Li7Au2N3 (R-3m)

Li7Au2N3 was built from Li7Cu2N3 (R-3m) by replacing Cu by Au.

How was it computed?
The geometry is from PBE (VASP, 520 eV cutoff) under symmetry constraints. Single-point runs followed with the hybrid HSE06 (VASP). Values from the machine-learned potential MACE-MPA-0+D3(BJ) follow a separate relaxation.

Computing times, on virtual CPUs of a shared server
Method | k-points | One run
PBE (VASP) | 5×5×5 | not given
r2SCAN (GPAW) | 5×5×5 | 3.9 min on 4 CPUs
HSE06 (VASP) | 3×3×3 | not given
MACE-MPA-0+D3(BJ) | n/a | under 1 s on 1 CPU
One run is the wall time to compute the 12-atom cell from scratch, at fixed geometry with those k-points, plus any analysis of its bands, orbitals and charges, which differs between methods.

A machine-learned potential finds that this structure, once disturbed, distorts and gains at least 9 meV per atom. The HSE06 k-mesh misses a band edge, which was reached by a step of 0.59 eV along the PBE bands.

Where are the atoms?
data_Li7Au2N3
_symmetry_space_group_name_H-M 'R-3m'
_symmetry_Int_Tables_number 166
_cell_length_a 6.377
_cell_length_b 6.377
_cell_length_c 12.056
_cell_angle_alpha 90
_cell_angle_beta 90
_cell_angle_gamma 120
loop_
_atom_site_label
_atom_site_fract_x
_atom_site_fract_y
_atom_site_fract_z
Li1 0 0.334 0.5
Li2 0 0 0
N1 0 0 0.1569
N2 0 0 0.5
Au1 0 0 0.328

What does the calculation predict?
Band gap (eV): PBE gives 0.22, HSE06 gives 1.07
Formation energy (eV/atom): PBE gives −0.336, MACE-MPA-0+D3(BJ) gives −0.418
Volume per atom (Å³): PBE gives 11.80, MACE-MPA-0+D3(BJ) gives 11.21
Bulk modulus (GPa): PBE gives 67, MACE-MPA-0+D3(BJ) gives 83
Shear modulus (GPa): PBE gives 39, MACE-MPA-0+D3(BJ) gives 46
Highest TO phonon at Γ (cm⁻¹): PBE gives 745, MACE-MPA-0+D3(BJ) gives 772

What is known of its stability?
At 0 K, PBE finds it unstable, with imaginary vibration at the zone centre (down to 174i cm⁻¹).